Crystal record: ReRuIr4 (P2/m)

This crystal was modelled from MnIr5 (P2/m) by replacing 20% of the Ir by Ru in an ordered pattern, then replacing Mn by Re.

How was it computed?
We optimised the atoms and lattice with plane-wave PBEsol in Quantum ESPRESSO, keeping the symmetry. For comparison we relaxed it with the machine-learned potential PET-OMat-S.

Computing times, on virtual CPUs of a shared Intel Xeon server
Method | k-points | One run
PBEsol (Quantum ESPRESSO) | 8×13×5 | 4.3 min on 8 CPUs
r2SCAN (VASP) | 8×13×5 | not given
TASK (VASP) | 8×13×5 | not given
PET-OMat-S | n/a | under 1 s on 1 CPU
PBEsol+DMFT (w2dynamics) | 14×8×6 | not given
One run is the wall time to compute the 6-atom cell from scratch, at fixed geometry with those k-points, plus any analysis of its bands, orbitals and charges, which differs between methods. DMFT's k-points and times are for primitive cells, which can have fewer atoms, and one run covers its bands and all the iterations of its loop.

The density of states is a broadened average over interpolated bands, and can be 20% or more from the value at the Fermi level itself.

Where are the atoms?
The crystal is monoclinic (P2/m). Its primitive cell in extended XYZ format, in Å:
6
Lattice="4.6806 0 0.0224 0 2.7005 0 -0.0204 0 6.639" pbc="T T T"
Re 0 0 0
Ru 2.34 1.35 0.011
Ir 1.541 0 4.481
Ir 3.119 0 2.18
Ir 0.775 1.35 2.179
Ir 3.886 1.35 4.483

What does the calculation predict?
Property | PBEsol | PET-OMat-S
Formation energy (eV/atom) | −0.083 | −0.077
Volume per atom (Å³) | 13.99 | 14.46
Bulk modulus (GPa) | n/a | 324
Density of states at E_F (states/eV per atom) | 0.77 | n/a

It has no band gap in PBEsol. Dynamical mean-field theory (PBEsol+DMFT in w2dynamics; U = 4.7 eV and J = 0.62 eV on Ru d) describes the paramagnet at 600 K. Such results depend on U and J. The paramagnet is a Fermi liquid. It has a mass enhancement of 1.0 and no large unscreened d moment.

What is known of its stability?
At 0 K, PET-OMat-S finds no imaginary vibration in a supercell of 48 atoms.